Computed properties of ZrRhCuSn (F-43m)

The starting structure is a calculated one from the Open Quantum Materials Database.

We optimised the atoms and lattice with plane-wave r2SCAN in our DFT code, keeping the symmetry. We then ran RPA@r2SCAN (VASP) on the result. For comparison we relaxed it with PBEsol (our DFT code) and the machine-learned potential MACE-MPA-0.

Computing times, on virtual CPUs of a shared AMD EPYC server
Method | k-points | One run
r2SCAN (our DFT code) | 11×11×11 | 39 s on 1 CPU
r2SCAN (VASP) | 11×11×11 | not given
PBEsol (our DFT code) | 11×11×11 | 20 s on 1 CPU
rMS-RPBEl (VASP) | 11×11×11 | not given
r2SCAN (our DFT code, second run) | 11×11×11 | 27 s on 1 CPU
HSE06 (our DFT code) | 9×9×9 | 42 s on 6 CPUs
RPA@r2SCAN (VASP) | n/a | not given
MACE-MPA-0 | n/a | under 1 s on 1 CPU
One run is the wall time to compute the 4-atom cell from scratch, at fixed geometry with those k-points, plus any analysis of its bands, orbitals and charges, which differs between methods. The RPA's time for a cell covers about twenty starts of its program, on the primitive cell and several k-meshes, which count as one run.

The RPA's numerical error is about 5 meV per atom in a crystal with a clear gap and 15 in one without, or at times three times that, so it doesn't resolve smaller differences. The Fermi velocity is from interpolated bands, which at times puts it 10 to 20% too low. The density of states is a broadened average over interpolated bands, and can be 20% or more from the value at the Fermi level itself.

{"space_group": "F-43m (No. 216)", "abc_angstrom": [6.445, 6.445, 6.445], "angles": [90, 90, 90], "sites": [["Cu", "4d", 0.25, 0.25, 0.75], ["Zr", "4a", 0, 0, 0], ["Rh", "4c", 0.25, 0.25, 0.25], ["Sn", "4b", 0, 0, 0.5]]}

At 0 K, PBEsol finds no imaginary vibration at the zone centre, though MACE-MPA-0 finds it unstable, with imaginary vibration in a supercell of 32 atoms (down to 30i cm⁻¹).

Formation energy (eV/atom): r2SCAN gives −0.575, PBEsol gives −0.569, RPA@r2SCAN gives −0.620, MACE-MPA-0 gives −0.529
Volume per atom (Å³): r2SCAN gives 16.73, PBEsol gives 16.42, MACE-MPA-0 gives 17.09
Bulk modulus (GPa): PBEsol gives 165, MACE-MPA-0 gives 159
Density of states at E_F (states/eV per atom): r2SCAN gives 0.26, PBEsol gives 0.31
Shear modulus (GPa): PBEsol gives 29, MACE-MPA-0 gives 32
Highest phonon at Γ (cm⁻¹): PBEsol gives 186, MACE-MPA-0 gives 180
Mean Fermi velocity (10⁵ m/s): r2SCAN gives 2.7, PBEsol gives 2.6

It has no band gap in r2SCAN, and the states at the Fermi level are mainly Zr d and Rh d.